Relaxed structures: InSbTe2

In a sheet of InSbTe2, one Te atom in 16 (5-fold site) was replaced by S, As or Se. All runs used one cell of 32 atoms, in which the atoms and the in-plane lattice relaxed.

A sheet of InSbTe2, relaxed in PBEsol:
32
Lattice="0 -8.8343 0 8.8603 4.4171 0 0 0 22.6852" pbc="T T F"
Te 3.323 -6.561 6.711
Te 3.323 -2.144 6.711
Te 7.753 -2.144 6.711
Te 7.753 2.273 6.711
In 1.108 -4.353 6.817
In 5.538 -4.353 6.817
In 1.108 0.065 6.817
In 5.538 0.065 6.817
Sb 3.323 -6.562 9.58
Sb 3.323 -2.145 9.58
Sb 7.753 -2.145 9.58
Sb 7.753 2.272 9.58
Te 1.108 -4.353 9.861
Te 5.538 -4.353 9.861
Te 1.108 0.064 9.861
Te 5.538 0.064 9.861
Te 3.323 -6.565 12.824
Te 3.323 -2.148 12.824
Te 7.753 -2.148 12.824
Te 7.753 2.269 12.824
Sb 1.108 -4.357 13.106
Sb 5.538 -4.357 13.106
Sb 1.108 0.061 13.106
Sb 5.538 0.061 13.106
In 3.323 -6.566 15.868
In 3.323 -2.149 15.868
In 7.753 -2.149 15.868
In 7.753 2.268 15.868
Te 1.108 -4.357 15.974
Te 5.538 -4.357 15.974
Te 1.108 0.06 15.974
Te 5.538 0.06 15.974

S substituting for Te (5-fold site) in a sheet of InSbTe2, 1 in 16, relaxed in PBEsol:
32
Lattice="0 -8.8326 0 8.7975 4.4163 0 0 0 22.6852" pbc="T T F"
Te 3.3 -6.558 6.698
Te 3.3 -2.148 6.698
Te 7.697 -2.141 6.698
Te 7.697 2.269 6.698
In 1.1 -4.353 6.832
In 5.502 -4.353 6.831
In 1.1 0.064 6.812
In 5.495 0.064 6.831
Sb 3.299 -6.565 9.574
Sb 3.299 -2.141 9.574
Sb 7.698 -2.149 9.574
Sb 7.698 2.275 9.574
Te 1.1 0.063 9.845
Te 1.1 -4.353 9.871
Te 5.501 -4.353 9.865
Te 5.496 0.063 9.865
Te 3.3 -6.576 12.831
Te 7.697 -2.16 12.831
Te 3.299 -2.133 12.831
Te 7.698 2.283 12.831
Sb 1.1 0.061 13.146
Sb 1.1 -4.355 13.157
Sb 5.499 -4.355 13.159
Sb 5.498 0.061 13.159
S 1.1 0.061 15.632
In 3.205 -6.692 15.895
In 7.792 -2.275 15.895
In 3.205 -2.019 15.896
In 7.791 2.397 15.896
Te 1.1 -4.355 15.992
Te 5.455 -4.355 15.985
Te 5.542 0.061 15.985

As substituting for Te (5-fold site) in a sheet of InSbTe2, 1 in 16, relaxed in PBEsol:
32
Lattice="0 -8.7652 0 8.8184 4.3826 0 0 0 22.6852" pbc="T T F"
Te 3.301 -6.52 6.687
Te 3.301 -2.119 6.687
Te 7.722 -2.137 6.687
Te 7.722 2.263 6.687
In 1.102 -4.319 6.813
In 5.502 -4.319 6.82
In 5.521 0.063 6.82
In 1.102 0.063 6.87
Sb 3.302 -6.523 9.586
Sb 3.302 -2.117 9.586
Sb 7.721 -2.14 9.586
Sb 7.721 2.266 9.586
Te 1.102 -4.32 9.846
Te 5.506 -4.32 9.848
Te 5.517 0.063 9.848
Te 1.102 0.063 9.868
Te 3.306 -6.512 12.816
Te 3.306 -2.131 12.816
Te 7.717 -2.129 12.816
Te 7.717 2.251 12.816
Sb 1.102 -4.322 13.09
Sb 5.465 -4.322 13.114
Sb 5.558 0.061 13.114
Sb 1.102 0.061 13.309
In 3.199 -6.665 15.857
In 7.825 -2.282 15.857
In 3.199 -1.98 15.857
As 1.102 0.06 15.933
In 7.825 2.403 15.857
Te 1.102 -4.322 15.963
Te 5.406 -4.322 15.962
Te 5.617 0.06 15.962

Se substituting for Te (5-fold site) in a sheet of InSbTe2, 1 in 16, relaxed in PBEsol:
32
Lattice="0 -8.8237 0 8.8283 4.4118 0 0 0 22.6852" pbc="T T F"
Te 3.311 -6.552 6.703
Te 3.311 -2.145 6.703
Te 7.724 -2.14 6.703
Te 7.724 2.267 6.703
In 1.104 -4.348 6.826
In 5.52 -4.348 6.825
In 1.104 0.064 6.815
In 5.515 0.064 6.825
Sb 3.311 -6.557 9.578
Sb 3.311 -2.141 9.578
Sb 7.725 -2.145 9.578
Sb 7.725 2.271 9.578
Te 1.104 -4.349 9.867
Te 5.519 -4.349 9.864
Te 1.104 0.063 9.854
Te 5.516 0.063 9.864
Te 3.311 -6.562 12.827
Te 7.724 -2.151 12.827
Te 3.311 -2.138 12.827
Te 7.724 2.274 12.827
Sb 1.104 -4.351 13.136
Sb 5.516 -4.351 13.139
Sb 1.104 0.061 13.124
Sb 5.519 0.061 13.139
Se 1.104 0.061 15.763
In 3.254 -6.635 15.885
In 7.782 -2.224 15.885
In 3.254 -2.067 15.885
In 7.782 2.345 15.885
Te 1.104 -4.351 15.985
Te 5.488 -4.351 15.981
Te 5.547 0.061 15.981
